Relaxed structures: LaLuAl2O6

Biaxial strain was applied to LaLuAl2O6 in the (11-20) plane. Positive strain is tensile. Indices refer to the conventional cell of the ordered crystal (P-3m1). The atoms and the rest of the lattice relaxed, so that the only stress is the imposed one.

LaLuAl2O6 (P-3m1), unstable to distortion according to a learned potential, relaxed in PBE (GPAW):
{"group": "P-3m1", "cell": {"a": 3.574, "c": 11.506}, "sites": [["Al", "2d", "1/3", "2/3", 0.2604], ["La", "1a", 0, 0, 0], ["Lu", "1b", 0, 0, 0.5], ["O", "2c", 0, 0, 0.2611], ["O", "2d", "1/3", "2/3", 0.1022], ["O", "2d", "1/3", "2/3", 0.4169]]}

LaLuAl2O6 (P-3m1), +0.75% biaxial strain in the (11-20) plane, relaxed in r2SCAN (VASP):
{"group": "C2/m", "cell": {"a": 6.178, "b": 3.507, "c": 11.49, "beta": 90.0}, "sites": [["Al", "4i", 0.1633, 0.5, 0.7392], ["La", "2a", 0, 0, 0], ["Lu", "2c", 0, 0, 0.5], ["O", "4i", 0.0004, 0, 0.2614], ["O", "4i", 0.1681, 0.5, 0.5841], ["O", "4i", 0.1692, 0.5, 0.8961]]}

LaLuAl2O6 (P-3m1), +0.75% biaxial strain in the (11-20) plane, relaxed in PBE (GPAW):
{"group": "C2/m", "cell": {"a": 6.237, "b": 3.541, "c": 11.592, "beta": 90.0}, "sites": [["Al", "4i", 0.1636, 0.5, 0.7396], ["La", "2a", 0, 0, 0], ["Lu", "2c", 0, 0, 0.5], ["O", "4i", 0.0004, 0, 0.261], ["O", "4i", 0.1679, 0.5, 0.5836], ["O", "4i", 0.169, 0.5, 0.8975]]}

LaLuAl2O6 (P-3m1), +1.5% biaxial strain in the (11-20) plane, relaxed in r2SCAN (VASP):
{"group": "C2/m", "cell": {"a": 6.224, "b": 3.475, "c": 11.576, "beta": 90.0}, "sites": [["Al", "4i", 0.1601, 0.5, 0.7393], ["La", "2a", 0, 0, 0], ["Lu", "2c", 0, 0, 0.5], ["O", "4i", 0.0002, 0, 0.2613], ["O", "4i", 0.1694, 0.5, 0.5846], ["O", "4i", 0.1716, 0.5, 0.8958]]}

LaLuAl2O6 (P-3m1), +1.5% biaxial strain in the (11-20) plane, relaxed in PBE (GPAW):
{"group": "C2/m", "cell": {"a": 6.283, "b": 3.509, "c": 11.678, "beta": 90.0}, "sites": [["Al", "4i", 0.1604, 0.5, 0.7397], ["La", "2a", 0, 0, 0], ["Lu", "2c", 0, 0, 0.5], ["O", "4i", 0.0005, 0, 0.2609], ["O", "4i", 0.1691, 0.5, 0.5841], ["O", "4i", 0.1713, 0.5, 0.8971]]}

LaLuAl2O6 (P-3m1), +2.25% biaxial strain in the (11-20) plane, relaxed in r2SCAN (VASP):
{"group": "C2/m", "cell": {"a": 6.27, "b": 3.445, "c": 11.662, "beta": 90.0}, "sites": [["Al", "4i", 0.1572, 0.5, 0.7395], ["La", "2a", 0, 0, 0], ["Lu", "2c", 0, 0, 0.5], ["O", "4i", 0.0004, 0, 0.7389], ["O", "4i", 0.1706, 0.5, 0.5852], ["O", "4i", 0.1738, 0.5, 0.8954]]}

LaLuAl2O6 (P-3m1), +2.25% biaxial strain in the (11-20) plane, relaxed in PBE (GPAW):
{"group": "C2/m", "cell": {"a": 6.33, "b": 3.481, "c": 11.765, "beta": 90.0}, "sites": [["Al", "4i", 0.1571, 0.5, 0.7398], ["La", "2a", 0, 0, 0], ["Lu", "2c", 0, 0, 0.5], ["O", "4i", 0.0003, 0, 0.2607], ["O", "4i", 0.1701, 0.5, 0.5847], ["O", "4i", 0.1732, 0.5, 0.8968]]}

LaLuAl2O6 (P-3m1), +2.25% biaxial strain in the (11-20) plane, other dimensions held, relaxed in r2SCAN (VASP):
{"group": "C2/m", "cell": {"a": 6.27, "b": 3.54, "c": 11.662, "beta": 90.0}, "sites": [["Al", "4i", 0.1603, 0.5, 0.7394], ["La", "2a", 0, 0, 0], ["Lu", "2c", 0, 0, 0.5], ["O", "4i", 0.0009, 0, 0.7386], ["O", "4i", 0.1682, 0.5, 0.5847], ["O", "4i", 0.1696, 0.5, 0.8961]]}

LaLuAl2O6 (P-3m1), +2.25% biaxial strain in the (11-20) plane, other dimensions held, relaxed in PBE (GPAW):
{"group": "C2/m", "cell": {"a": 6.33, "b": 3.574, "c": 11.765, "beta": 90.0}, "sites": [["Al", "4i", 0.1609, 0.5, 0.7398], ["La", "2a", 0, 0, 0], ["Lu", "2c", 0, 0, 0.5], ["O", "4i", 0.0006, 0, 0.739], ["O", "4i", 0.168, 0.5, 0.5842], ["O", "4i", 0.1694, 0.5, 0.8975]]}
